Relaxed structures: In5As2Sb3

In In5As2Sb3, a fraction x of the In atoms was replaced by Al. Every composition used one cell of 10 atoms with 5 of these sites, and the atoms and the lattice relaxed.

In5As2Sb3 (Cm), relaxed in PBEsol (VASP):
{"group": "Cm", "cell": {"a": 14.891, "b": 4.497, "c": 10.986, "beta": 119.66}, "sites": [["As", "2a", 0.302, 0.5, 0.957], ["As", "2a", 0.3967, 0, 0.3405], ["In", "2a", 0.092, 0.5, 0.4017], ["In", "2a", 0.2105, 0, 0.8185], ["In", "2a", 0.3058, 0.5, 0.201], ["In", "2a", 0.3994, 0, 0.5828], ["In", "2a", 0.4918, 0.5, 0.9959], ["Sb", "2a", 0.0006, 0, 0.7456], ["Sb", "2a", 0.1001, 0.5, 0.1511], ["Sb", "2a", 0.2011, 0, 0.5559]]}

AlIn4As2Sb3 (Cm), relaxed in r2SCAN (VASP):
{"group": "Cm", "cell": {"a": 14.732, "b": 4.461, "c": 10.904, "beta": 119.46}, "sites": [["Al", "2a", 0.491, 0.5, 0.9963], ["As", "2a", 0.3121, 0.5, 0.9602], ["As", "2a", 0.3947, 0, 0.3425], ["In", "2a", 0.0896, 0.5, 0.3937], ["In", "2a", 0.214, 0, 0.8212], ["In", "2a", 0.3032, 0.5, 0.199], ["In", "2a", 0.4021, 0, 0.5899], ["Sb", "2a", 0.0035, 0, 0.7592], ["Sb", "2a", 0.0907, 0.5, 0.135], ["Sb", "2a", 0.1989, 0, 0.5529]]}

Al3In2As2Sb3 (Cm), relaxed in r2SCAN (VASP):
{"group": "Cm", "cell": {"a": 14.351, "b": 4.356, "c": 10.616, "beta": 119.28}, "sites": [["Al", "2a", 0.0917, 0.5, 0.3974], ["Al", "2a", 0.4005, 0, 0.5869], ["Al", "2a", 0.4905, 0.5, 0.9955], ["As", "2a", 0.3086, 0.5, 0.9597], ["As", "2a", 0.4082, 0, 0.3601], ["In", "2a", 0.2088, 0, 0.8115], ["In", "2a", 0.3081, 0.5, 0.2092], ["Sb", "2a", 0.0916, 0.5, 0.1455], ["Sb", "2a", 0.1993, 0, 0.5392], ["Sb", "2a", 0.4927, 0.5, 0.745]]}

Al3In2As2Sb3 (Cm), relaxed in PBEsol (VASP):
{"group": "Cm", "cell": {"a": 14.311, "b": 4.347, "c": 10.588, "beta": 119.33}, "sites": [["Al", "2a", 0.0919, 0.5, 0.3976], ["Al", "2a", 0.4005, 0, 0.587], ["Al", "2a", 0.4908, 0.5, 0.9955], ["As", "2a", 0.308, 0.5, 0.9595], ["As", "2a", 0.4075, 0, 0.3591], ["In", "2a", 0.2089, 0, 0.8116], ["In", "2a", 0.308, 0.5, 0.209], ["Sb", "2a", 0.092, 0.5, 0.1457], ["Sb", "2a", 0.1993, 0, 0.5399], ["Sb", "2a", 0.493, 0.5, 0.745]]}

Al4InAs2Sb3 (Cm), relaxed in r2SCAN (VASP):
{"group": "Cm", "cell": {"a": 14.203, "b": 4.291, "c": 10.5, "beta": 119.53}, "sites": [["Al", "2a", 0.0936, 0.5, 0.4043], ["Al", "2a", 0.2103, 0, 0.8129], ["Al", "2a", 0.4031, 0, 0.5893], ["Al", "2a", 0.4872, 0.5, 0.9922], ["As", "2a", 0.2988, 0.5, 0.9431], ["As", "2a", 0.4063, 0, 0.3571], ["In", "2a", 0.3049, 0.5, 0.2008], ["Sb", "2a", 0.0033, 0, 0.7489], ["Sb", "2a", 0.0894, 0.5, 0.1479], ["Sb", "2a", 0.203, 0, 0.5536]]}

Al4InAs2Sb3 (Cm), relaxed in PBEsol (VASP):
{"group": "Cm", "cell": {"a": 14.174, "b": 4.285, "c": 10.476, "beta": 119.56}, "sites": [["Al", "2a", 0.0126, 0, 0.0077], ["Al", "2a", 0.097, 0.5, 0.4108], ["Al", "2a", 0.2897, 0.5, 0.1868], ["Al", "2a", 0.4062, 0, 0.5956], ["As", "2a", 0.0944, 0.5, 0.6439], ["As", "2a", 0.2014, 0, 0.0565], ["In", "2a", 0.1952, 0, 0.7993], ["Sb", "2a", 0.2969, 0.5, 0.4461], ["Sb", "2a", 0.4101, 0, 0.852], ["Sb", "2a", 0.4967, 0.5, 0.2513]]}

Al5As2Sb3 (Cm), relaxed in r2SCAN (VASP):
{"group": "Cm", "cell": {"a": 14.028, "b": 4.23, "c": 10.348, "beta": 119.6}, "sites": [["Al", "2a", 0.0098, 0, 0.0046], ["Al", "2a", 0.1008, 0.5, 0.4197], ["Al", "2a", 0.1928, 0, 0.799], ["Al", "2a", 0.2879, 0.5, 0.1787], ["Al", "2a", 0.4096, 0, 0.5988], ["As", "2a", 0.1037, 0.5, 0.6606], ["As", "2a", 0.1976, 0, 0.0415], ["Sb", "2a", 0.299, 0.5, 0.4433], ["Sb", "2a", 0.3995, 0, 0.8489], ["Sb", "2a", 0.4992, 0.5, 0.2549]]}

Al5As2Sb3 (Cm), relaxed in PBEsol (VASP):
{"group": "Cm", "cell": {"a": 14.007, "b": 4.228, "c": 10.333, "beta": 119.61}, "sites": [["Al", "2a", 0.0906, 0.5, 0.4015], ["Al", "2a", 0.2121, 0, 0.8215], ["Al", "2a", 0.3071, 0.5, 0.201], ["Al", "2a", 0.3992, 0, 0.5802], ["Al", "2a", 0.4903, 0.5, 0.9954], ["As", "2a", 0.3022, 0.5, 0.9583], ["As", "2a", 0.3961, 0, 0.339], ["Sb", "2a", 0.0008, 0, 0.7449], ["Sb", "2a", 0.1006, 0.5, 0.1512], ["Sb", "2a", 0.2011, 0, 0.557]]}
